Relaxed structures: MgI2

In a sheet of MgI2, a fraction x of the I atoms was replaced by Br. Every composition used one cell of 12 atoms with 8 of these sites, and the atoms and the in-plane lattice relaxed.

A sheet of MgI2, relaxed in LDA (VASP):
12
Lattice="8.148 0 0 -4.074 7.0563 0 0 0 16.3521" pbc="T T F"
I 2.037 1.176 6.516
I 6.111 1.176 6.516
I 0 4.704 6.516
I 4.074 4.704 6.516
Mg 0 0 8.176
Mg 4.074 0 8.176
Mg -2.037 3.528 8.176
Mg 2.037 3.528 8.176
I 0 2.352 9.836
I 4.074 2.352 9.836
I -2.037 5.88 9.836
I 2.037 5.88 9.836

A sheet of MgI2, relaxed in TPSS (VASP):
12
Lattice="8.3904 0 0 -4.1952 7.2663 0 0 0 16.3521" pbc="T T F"
I 2.098 1.211 6.503
I 6.293 1.211 6.503
I 0 4.844 6.503
I 4.195 4.844 6.503
Mg 0 0 8.176
Mg 4.195 0 8.176
Mg -2.098 3.633 8.176
Mg 2.098 3.633 8.176
I 0 2.422 9.849
I 4.195 2.422 9.849
I -2.098 6.055 9.849
I 2.098 6.055 9.849

A sheet of MgI2, relaxed in PBEsol (SIESTA):
12
Lattice="8.305 0 0 -4.1525 7.1923 0 0 0 16.3521" pbc="T T F"
I 2.076 1.199 6.487
I 6.229 1.199 6.487
I 0 4.795 6.487
I 4.152 4.795 6.487
Mg 0 0 8.176
Mg 4.152 0 8.176
Mg -2.076 3.596 8.176
Mg 2.076 3.596 8.176
I 0 2.397 9.865
I 4.152 2.397 9.865
I -2.076 5.994 9.865
I 2.076 5.994 9.865

A sheet of Mg4I5Br3, relaxed in LDA (VASP):
12
Lattice="7.9031 -0.0155 0 -3.965 6.8675 0 0 0 16.2616" pbc="T T F"
I 1.98 1.147 6.429
I 0 4.575 6.429
I 3.934 4.561 6.47
Br 5.918 1.127 6.758
Mg -0.015 6.859 8.147
Mg 0 0.031 8.156
Mg -1.956 3.418 8.156
Mg 1.943 3.411 8.16
Br -1.983 5.722 9.542
Br 0.005 2.292 9.581
I 3.939 2.28 9.871
I 1.961 5.705 9.871

A sheet of Mg4I5Br3, relaxed in PBEsol (SIESTA):
12
Lattice="8.0635 -0.0153 0 -4.045 7.0061 0 0 0 16.2616" pbc="T T F"
I 2.02 1.169 6.404
I 0 4.668 6.404
I 4.015 4.653 6.441
Br 6.038 1.151 6.727
Mg 4.031 -0.008 8.149
Mg -0.001 0.029 8.155
Mg -1.998 3.488 8.155
Mg 1.984 3.481 8.16
Br 0.004 2.338 9.608
Br -2.024 5.838 9.573
I 4.02 2.327 9.897
I 2.002 5.821 9.897

A sheet of Mg4I3Br5, relaxed in LDA (VASP):
12
Lattice="7.7409 -0.0186 0 -3.8865 6.7316 0 0 0 16.1924" pbc="T T F"
I 1.939 1.119 6.31
Br 5.796 1.1 6.642
Br -0.001 4.487 6.609
Br 3.851 4.47 6.642
Mg -1.921 3.379 8.073
Mg 1.905 3.369 8.069
Mg -0.016 6.697 8.069
Mg 3.853 6.712 8.076
Br 0.005 2.237 9.508
Br -1.947 5.617 9.508
I 3.856 2.226 9.806
I 1.919 5.596 9.841

A sheet of Mg4I3Br5, relaxed in TPSS (VASP):
12
Lattice="7.9657 -0.0175 0 -3.9981 6.9248 0 0 0 16.1924" pbc="T T F"
I 1.995 1.152 6.292
Br 5.963 1.132 6.633
Br 0 4.616 6.599
Br 3.962 4.598 6.633
Mg -1.975 3.477 8.075
Mg 1.96 3.467 8.07
Mg -0.015 6.889 8.07
Mg 3.966 6.906 8.074
Br 0.007 2.301 9.516
Br -2.002 5.78 9.516
I 3.97 2.292 9.82
I 1.978 5.758 9.856

A sheet of Mg4I3Br5, relaxed in PBEsol (SIESTA):
12
Lattice="7.9027 -0.0178 0 -3.9668 6.8707 0 0 0 16.1924" pbc="T T F"
I 1.98 1.143 6.285
Br 5.918 1.124 6.613
Br -0.001 4.58 6.583
Br 3.933 4.563 6.613
Mg 7.902 -0.018 8.076
Mg -1.962 3.448 8.075
Mg 1.947 3.439 8.069
Mg -0.015 6.837 8.069
Br 0.004 2.283 9.536
Br -1.987 5.733 9.536
I 3.937 2.273 9.832
I 1.96 5.712 9.865

A sheet of Mg4IBr7, relaxed in LDA (VASP):
12
Lattice="7.5941 0 0 -3.797 6.5767 0 0 0 16.1232" pbc="T T F"
I 1.899 1.096 6.301
Br 5.696 1.095 6.61
Br 0.001 4.385 6.61
Br 3.796 4.385 6.61
Mg -1.899 3.288 8.085
Mg 1.899 3.309 8.086
Mg 0.018 6.566 8.086
Mg 3.779 6.566 8.086
Br 0.009 2.187 9.559
Br 3.788 2.187 9.559
Br -1.899 5.491 9.559
Br 1.899 5.481 9.587

A sheet of Mg4IBr7, relaxed in PBEsol (SIESTA):
12
Lattice="7.7555 0 0 -3.8777 6.7164 0 0 0 16.1232" pbc="T T F"
I 1.939 1.119 6.277
Br 5.817 1.119 6.584
Br 0 4.478 6.584
Br 3.877 4.478 6.584
Mg -1.939 3.358 8.085
Mg 1.939 3.377 8.085
Mg 0.017 6.707 8.085
Mg 3.861 6.707 8.085
Br 0.008 2.234 9.586
Br 3.869 2.234 9.586
Br -1.939 5.607 9.586
Br 1.939 5.597 9.611

A sheet of MgBr2, relaxed in LDA (VASP):
12
Lattice="7.5139 0 0 -3.7569 6.5072 0 0 0 16.0886" pbc="T T F"
Br 1.878 1.085 6.548
Br 5.635 1.085 6.548
Br 0 4.338 6.548
Br 3.757 4.338 6.548
Mg 0 0 8.044
Mg 3.757 0 8.044
Mg -1.878 3.254 8.044
Mg 1.878 3.254 8.044
Br 0 2.169 9.541
Br 3.757 2.169 9.541
Br -1.878 5.423 9.541
Br 1.878 5.423 9.541

A sheet of MgBr2, relaxed in PBEsol (SIESTA):
12
Lattice="7.6747 0 0 -3.8374 6.6465 0 0 0 16.0886" pbc="T T F"
Br 1.919 1.108 6.522
Br 5.756 1.108 6.522
Br 0 4.431 6.522
Br 3.837 4.431 6.522
Mg 0 0 8.044
Mg 3.837 0 8.044
Mg -1.919 3.323 8.044
Mg 1.919 3.323 8.044
Br 0 2.216 9.567
Br 3.837 2.216 9.567
Br -1.919 5.539 9.567
Br 1.919 5.539 9.567
